Relaxed structures: CrSb2

In CrSb2, one Sb atom in 16 was replaced by Ge or Sn. All runs used one cell of 24 atoms, in which the atoms and the lattice relaxed.

Ge substituting for Sb in CrSb2 (I4/mcm), 1 in 16, spin-polarized, relaxed in PBE (VASP):
{"group": "Imm2", "cell": {"a": 9.201, "b": 11.427, "c": 9.169}, "sites": [["Cr", "8e", 0.2484, 0.1236, 0.7489], ["Cr", "8e", 0.2494, 0.1249, 0.2496], ["Ge", "2a", 0, 0, 0.6626], ["Sb", "2a", 0, 0, 0.3523], ["Sb", "2b", 0, 0.5, 0.3402], ["Sb", "2b", 0, 0.5, 0.6604], ["Sb", "4c", 0.1587, 0, 0.9988], ["Sb", "4c", 0.1605, 0.5, 0.0013], ["Sb", "4d", 0, 0.2445, 0.837], ["Sb", "4d", 0, 0.2487, 0.1586], ["Sb", "8e", 0.1593, 0.2488, 0.4998]]}

Sn substituting for Sb in CrSb2 (I4/mcm), 1 in 16, spin-polarized, relaxed in PBE (VASP):
{"group": "Imm2", "cell": {"a": 9.258, "b": 11.464, "c": 9.213}, "sites": [["Cr", "8e", 0.2467, 0.374, 0.2508], ["Cr", "8e", 0.2497, 0.1244, 0.249], ["Sb", "2a", 0, 0, 0.342], ["Sb", "2b", 0, 0.5, 0.341], ["Sb", "2b", 0, 0.5, 0.66], ["Sb", "4c", 0.1596, 0.5, 0.0017], ["Sb", "4c", 0.1597, 0, 0.9979], ["Sb", "4d", 0, 0.2474, 0.8385], ["Sb", "4d", 0, 0.2488, 0.1588], ["Sb", "8e", 0.1595, 0.2488, 0.5006], ["Sn", "2a", 0, 0, 0.6614]]}
